Relaxed structures: Mg6Ir4ZnCdSi4

In Mg6Ir4ZnCdSi4, every Ir atom was replaced by Co, Rh or Pd. Each began in the structure of Mg6Ir4ZnCdSi4, and the atoms and the lattice relaxed within its symmetry.

Mg6Co4ZnCdSi4 (Cm), relaxed in PBEsol (VASP):
{"group": "Cm", "cell": {"a": 18.799, "b": 3.985, "c": 6.917, "beta": 111.55}, "sites": [["Cd", "2a", 0.4298, 0, 0.7567], ["Co", "2a", 0.0886, 0.5, 0.9226], ["Co", "2a", 0.09, 0, 0.4248], ["Co", "2a", 0.3409, 0, 0.3384], ["Co", "2a", 0.3418, 0.5, 0.8437], ["Mg", "2a", 0.001, 0.5, 0.4774], ["Mg", "2a", 0.0032, 0, 0.0262], ["Mg", "2a", 0.1691, 0.5, 0.6727], ["Mg", "2a", 0.1715, 0, 0.1686], ["Mg", "2a", 0.2597, 0.5, 0.0898], ["Mg", "2a", 0.2605, 0, 0.5968], ["Si", "2a", 0.0861, 0, 0.7546], ["Si", "2a", 0.0943, 0.5, 0.2605], ["Si", "2a", 0.3411, 0.5, 0.5052], ["Si", "2a", 0.3454, 0, 0.0138], ["Zn", "2a", 0.4141, 0.5, 0.2523]]}

Mg6Rh4ZnCdSi4 (Cm), relaxed in PBEsol (VASP):
{"group": "Cm", "cell": {"a": 18.843, "b": 4.141, "c": 7.183, "beta": 112.35}, "sites": [["Cd", "2a", 0.4289, 0, 0.7581], ["Mg", "2a", 0.0007, 0.5, 0.485], ["Mg", "2a", 0.0026, 0, 0.0176], ["Mg", "2a", 0.1716, 0.5, 0.6729], ["Mg", "2a", 0.1733, 0, 0.1725], ["Mg", "2a", 0.2582, 0.5, 0.0893], ["Mg", "2a", 0.2583, 0, 0.5937], ["Rh", "2a", 0.0883, 0, 0.423], ["Rh", "2a", 0.0906, 0.5, 0.9242], ["Rh", "2a", 0.3396, 0.5, 0.8416], ["Rh", "2a", 0.3398, 0, 0.3372], ["Si", "2a", 0.0888, 0, 0.757], ["Si", "2a", 0.0935, 0.5, 0.2596], ["Si", "2a", 0.3399, 0.5, 0.5043], ["Si", "2a", 0.3438, 0, 0.0122], ["Zn", "2a", 0.4195, 0.5, 0.256]]}

Mg6Pd4ZnCdSi4 (Cm), relaxed in PBEsol (VASP):
{"group": "Cm", "cell": {"a": 18.511, "b": 4.252, "c": 7.394, "beta": 113.52}, "sites": [["Cd", "2a", 0.4276, 0, 0.7549], ["Mg", "2a", 0.0016, 0.5, 0.4852], ["Mg", "2a", 0.0032, 0, 0.0186], ["Mg", "2a", 0.1706, 0.5, 0.6724], ["Mg", "2a", 0.1728, 0, 0.1722], ["Mg", "2a", 0.2575, 0, 0.5942], ["Mg", "2a", 0.2583, 0.5, 0.0877], ["Pd", "2a", 0.0878, 0, 0.4234], ["Pd", "2a", 0.0919, 0.5, 0.9256], ["Pd", "2a", 0.3382, 0.5, 0.8396], ["Pd", "2a", 0.3384, 0, 0.3357], ["Si", "2a", 0.0913, 0, 0.7599], ["Si", "2a", 0.0971, 0.5, 0.2633], ["Si", "2a", 0.3367, 0.5, 0.5013], ["Si", "2a", 0.3445, 0, 0.013], ["Zn", "2a", 0.4197, 0.5, 0.2568]]}

Mg6Co4ZnCdSi4 (Cm), held on the lattice of Mg6Ir4ZnCdSi4, relaxed in r2SCAN (VASP):
{"group": "Cm", "cell": {"a": 18.954, "b": 4.158, "c": 7.193, "beta": 112.24}, "sites": [["Cd", "2a", 0.4296, 0, 0.7575], ["Co", "2a", 0.0894, 0, 0.4239], ["Co", "2a", 0.0896, 0.5, 0.9233], ["Co", "2a", 0.3408, 0, 0.3377], ["Co", "2a", 0.3415, 0.5, 0.8454], ["Mg", "2a", 0.0009, 0.5, 0.4784], ["Mg", "2a", 0.0033, 0, 0.025], ["Mg", "2a", 0.1685, 0.5, 0.669], ["Mg", "2a", 0.1709, 0, 0.1708], ["Mg", "2a", 0.2596, 0.5, 0.0892], ["Mg", "2a", 0.2622, 0, 0.5993], ["Si", "2a", 0.0883, 0, 0.7569], ["Si", "2a", 0.0937, 0.5, 0.2592], ["Si", "2a", 0.3402, 0.5, 0.5016], ["Si", "2a", 0.3439, 0, 0.0146], ["Zn", "2a", 0.4147, 0.5, 0.2522]]}

Mg6Co4ZnCdSi4 (Cm), held on the lattice of Mg6Ir4ZnCdSi4, relaxed in PBEsol (VASP):
{"group": "Cm", "cell": {"a": 18.858, "b": 4.155, "c": 7.186, "beta": 112.34}, "sites": [["Cd", "2a", 0.4294, 0, 0.7572], ["Co", "2a", 0.089, 0, 0.4233], ["Co", "2a", 0.0893, 0.5, 0.9228], ["Co", "2a", 0.3412, 0, 0.3381], ["Co", "2a", 0.3418, 0.5, 0.8454], ["Mg", "2a", 0.0005, 0.5, 0.4789], ["Mg", "2a", 0.0026, 0, 0.0233], ["Mg", "2a", 0.1691, 0.5, 0.67], ["Mg", "2a", 0.1714, 0, 0.1706], ["Mg", "2a", 0.2592, 0.5, 0.0891], ["Mg", "2a", 0.2615, 0, 0.5982], ["Si", "2a", 0.0876, 0, 0.756], ["Si", "2a", 0.0934, 0.5, 0.2589], ["Si", "2a", 0.3411, 0.5, 0.5033], ["Si", "2a", 0.3449, 0, 0.015], ["Zn", "2a", 0.4153, 0.5, 0.2537]]}
